Relaxed structures: V2Ti2O7

Films of V2Ti2O7 with (010) faces were cut to different thicknesses. Each has the bulk's composition, and bare surfaces. Indices refer to the conventional cell of the ordered crystal (P-1). The in-plane lattice was held at the bulk's, and all atoms relaxed.

V2Ti2O7 (P-1), spin-polarized, relaxed in PBEsol:
{"group": "P-1", "cell": {"a": 5.05, "b": 5.16, "c": 5.26, "alpha": 103.1, "beta": 103.95, "gamma": 92.15}, "sites": [["O", "1a", 0, 0, 0], ["O", "2i", 0.2248, 0.5229, 0.4129], ["O", "2i", 0.2502, 0.074, 0.5779], ["O", "2i", 0.3507, 0.6642, 0.927], ["Ti", "2i", 0.4894, 0.3736, 0.7265], ["V", "2i", 0.0465, 0.8072, 0.6943]]}

V2Ti2O7 (P-1), spin-polarized, relaxed in r2SCAN:
{"group": "P-1", "cell": {"a": 5.07, "b": 5.211, "c": 5.315, "alpha": 103.02, "beta": 103.59, "gamma": 92.87}, "sites": [["O", "1a", 0, 0, 0], ["O", "2i", 0.2304, 0.5261, 0.4178], ["O", "2i", 0.2528, 0.0815, 0.5796], ["O", "2i", 0.3486, 0.6585, 0.929], ["Ti", "2i", 0.4903, 0.3762, 0.7288], ["V", "2i", 0.0484, 0.8099, 0.6966]]}

The (010) surface of V2Ti2O7 (P-1), 5.0 Å film, spin-polarized, relaxed in HSE06:
11
Lattice="5.3128 0.0224 0 -1.2097 4.9246 0 0 0 17.7719" pbc="T T F"
O 3.643 4.269 6.952
O 0.998 3.262 7.712
V 2.073 4.838 7.704
O 3.593 1.762 8.368
Ti -0.687 3.705 8.355
O 1.182 0.498 8.886
Ti 1.841 2.216 9.417
O 2.874 4.181 9.403
V 4.393 1.105 10.068
O 0.156 2.659 10.06
O 2.824 1.674 10.819

The (010) surface of V2Ti2O7 (P-1), 5.0 Å film, spin-polarized, relaxed in PBEsol:
11
Lattice="5.2602 0.0007 0 -1.2177 4.9007 0 0 0 17.7719" pbc="T T F"
O 3.41 4.328 7.025
O 0.937 3.22 7.661
V 1.861 4.796 7.96
O 3.612 1.795 8.268
Ti -0.782 3.67 8.284
O 1.168 0.49 8.886
Ti 1.9 2.211 9.488
O 2.767 4.088 9.504
V 4.517 1.086 9.812
O 0.181 2.662 10.111
O 2.969 1.555 10.747

The (010) surface of V2Ti2O7 (P-1), 5.0 Å film, spin-polarized, relaxed in r2SCAN:
11
Lattice="5.3139 0.022 0 -1.2103 4.9226 0 0 0 17.7719" pbc="T T F"
O 3.63 4.263 6.931
O 1.001 3.255 7.703
V 2.079 4.833 7.697
O 3.606 1.76 8.362
Ti -0.687 3.699 8.354
O 1.182 0.498 8.886
Ti 1.841 2.22 9.417
O 2.861 4.18 9.409
V 4.389 1.107 10.075
O 0.152 2.664 10.069
O 2.837 1.677 10.841

The (010) surface of V2Ti2O7 (P-1), 10.0 Å film, spin-polarized, relaxed in HSE06:
22
Lattice="5.3128 0.0224 0 -1.2097 4.9246 0 0 0 22.7739" pbc="T T F"
O 2.597 4.363 6.713
O 0.021 3.342 7.139
V 1.051 4.673 7.72
Ti 3.756 3.803 7.898
O 0.599 0.358 8.572
O 3.44 2.293 9.072
O 2.246 4.494 9.3
V 4.757 1.084 9.913
O 0.788 2.377 10.589
Ti 2.458 3.104 10.593
O 3.925 4.514 11.225
O 3.723 1.927 11.549
Ti -0.122 3.315 12.181
O 1.548 4.042 12.185
V 4.101 0.433 12.861
O 0.09 1.925 13.474
O 4.208 4.149 13.702
O 2.947 1.137 14.202
Ti 3.893 2.638 14.876
V 1.284 1.746 15.054
O 2.314 3.078 15.635
O -0.262 2.056 16.061

The (010) surface of V2Ti2O7 (P-1), 10.0 Å film, spin-polarized, relaxed in PBEsol:
22
Lattice="5.2602 0.0007 0 -1.2177 4.9007 0 0 0 22.7739" pbc="T T F"
O 2.5 4.587 6.778
O 0.006 3.472 7.124
V 1.003 4.762 7.807
Ti 3.692 3.926 7.944
O 0.658 0.498 8.657
O 3.436 2.386 9.054
O 2.123 4.559 9.335
V 4.655 1.103 9.92
O 0.735 2.355 10.577
Ti 2.421 3.089 10.63
O 3.91 4.51 11.225
O 3.637 1.863 11.549
Ti -0.134 3.283 12.144
O 1.551 4.017 12.197
V 4.11 0.369 12.854
O 0.164 1.813 13.439
O 4.11 3.987 13.72
O 2.846 0.973 14.117
Ti 3.855 2.447 14.83
V 1.283 1.61 14.967
O 2.28 2.9 15.65
O -0.214 1.786 15.996

The (010) surface of V2Ti2O7 (P-1), 10.0 Å film, spin-polarized, relaxed in r2SCAN:
22
Lattice="5.3139 0.022 0 -1.2103 4.9226 0 0 0 22.7739" pbc="T T F"
O 2.586 4.431 6.726
O 0.037 3.389 7.13
V 1.054 4.714 7.749
Ti 3.759 3.836 7.911
O 0.635 0.393 8.615
O 3.445 2.307 9.044
O 2.226 4.514 9.31
V 4.744 1.091 9.907
O 0.767 2.386 10.573
Ti 2.45 3.1 10.606
O 3.944 4.529 11.231
O 3.705 1.909 11.543
Ti -0.115 3.316 12.167
O 1.568 4.031 12.201
V 4.115 0.425 12.867
O 0.11 1.902 13.464
O 4.204 4.131 13.73
O 2.911 1.101 14.159
Ti 3.891 2.602 14.863
V 1.281 1.702 15.025
O 2.299 3.027 15.644
O -0.25 1.985 16.048

The (010) surface of V2Ti2O7 (P-1), 15.0 Å film, spin-polarized, relaxed in PBEsol:
33
Lattice="5.2602 0.0007 0 -1.2177 4.9007 0 0 0 27.776" pbc="T T F"
O 2.448 4.685 6.792
O -0.052 3.562 7.087
V 0.943 4.85 7.801
Ti 3.648 3.982 7.934
O 0.604 0.532 8.7
O 3.394 2.462 9.057
O 2.042 4.618 9.341
V 4.568 1.13 9.937
O 0.634 2.417 10.623
Ti 2.35 3.203 10.649
O 3.803 4.57 11.381
O 3.492 1.895 11.481
Ti -0.204 3.306 12.091
O 1.475 4.038 12.217
V 3.76 0.63 12.948
O -0.326 2.208 13.586
O 2.336 0.981 13.888
O 3.781 4.654 14.19
V 0.912 1.332 14.828
O 1.979 2.824 15.559
Ti 3.659 3.557 15.685
O 1.18 0.067 16.295
O -0.349 2.293 16.395
Ti 1.105 3.66 17.127
O 2.82 4.445 17.153
V 0.105 0.832 17.839
O 1.413 2.245 18.435
O 0.06 4.401 18.719
O 4.068 1.43 19.076
Ti -0.194 2.881 19.842
V 2.511 2.012 19.975
O 3.506 3.301 20.689
O 1.006 2.177 20.984

The (010) surface of V2Ti2O7 (P-1), 15.0 Å film, spin-polarized, relaxed in r2SCAN:
33
Lattice="5.3139 0.022 0 -1.2103 4.9226 0 0 0 27.776" pbc="T T F"
O 2.565 4.503 6.722
O 0.023 3.462 7.075
V 1.03 4.782 7.732
Ti 3.745 3.852 7.88
O 0.609 0.384 8.656
O 3.42 2.328 8.975
O 2.193 4.535 9.294
V 4.672 1.094 9.896
O 0.69 2.408 10.561
Ti 2.392 3.171 10.618
O 3.584 1.922 11.43
O 3.878 4.577 11.373
Ti -0.167 3.293 12.039
O 1.515 4.034 12.15
V 3.8 0.643 12.949
O -0.294 2.224 13.521
O 2.364 0.996 13.888
O 3.811 4.69 14.255
V 0.928 1.349 14.827
O 2.002 2.88 15.626
Ti 3.684 3.621 15.737
O 1.143 0.069 16.346
O -0.361 2.337 16.403
Ti 1.125 3.743 17.158
O 2.827 4.506 17.215
V 0.056 0.897 17.88
O 1.325 2.379 18.482
O 0.098 4.586 18.801
O 4.118 1.607 19.12
Ti -0.228 3.062 19.896
V 2.487 2.132 20.044
O 3.495 3.452 20.701
O 0.953 2.411 21.054
